Computed properties of Pt3Mg (I4/mmm)

This crystal was modelled from Pd3In (I4/mmm) by replacing In by Mg, then replacing Pd by Pt.

Method
We optimised the atoms and lattice with plane-wave r2SCAN in VASP, keeping the symmetry. For comparison we relaxed it with PBEsol (VASP) and the machine-learned potential MACE-MPA-0.

Computing times, on virtual CPUs of a shared Intel Xeon server
Method | k-points | One run
r2SCAN (VASP) | 13×13×13 | not given
r2SCAN (GPAW) | 13×13×13 | 3.1 min on 8 CPUs
PBEsol (VASP) | 13×13×13 | not given
SCAN (VASP) | 13×13×13 | not given
TM (VASP) | 13×13×13 | not given
MACE-MPA-0 | n/a | under 1 s on 1 CPU
One run is the wall time to compute the 4-atom cell from scratch, at fixed geometry with those k-points, plus any analysis of its bands, orbitals and charges, which differs between methods.

The Fermi velocity is from interpolated bands, which at times puts it 10 to 20% too low. The density of states is a broadened average over interpolated bands, and can be 20% or more from the value at the Fermi level itself.

Properties
Property | Method and value
Formation energy (eV/atom) | r2SCAN gives −0.525, PBEsol gives −0.468, MACE-MPA-0 gives −0.505
Volume per atom (Å³) | r2SCAN gives 15.38, PBEsol gives 15.12, MACE-MPA-0 gives 15.58
Bulk modulus (GPa) | PBEsol gives 208, MACE-MPA-0 gives 162
Density of states at E_F (states/eV per atom) | r2SCAN gives 1.07, PBEsol gives 1.10
Shear modulus (GPa) | PBEsol gives 76, MACE-MPA-0 gives 64
Debye temperature from elasticity (K) | PBEsol gives 289, MACE-MPA-0 gives 265
Highest phonon at Γ (cm⁻¹) | PBEsol gives 287, MACE-MPA-0 gives 254
Mean Fermi velocity (10⁵ m/s) | r2SCAN gives 2.7, PBEsol gives 2.5

It has no band gap in r2SCAN, and the states at the Fermi level are mainly Pt d. The force field EAM disagrees on the highest TO phonon at Γ, giving 387 cm⁻¹.

Stability
At 0 K, PBEsol finds no imaginary vibration at the zone centre.

Structure
The crystal is tetragonal (I4/mmm). Its primitive cell in fractional coordinates:
a, b, c = 4.837, 4.837, 4.837 Å; α, β, γ = 131.86°, 131.86°, 70.44°
Pt 0 0 0
Pt 0.75 0.25 0.5
Pt 0.25 0.75 0.5
Mg 0.5 0.5 0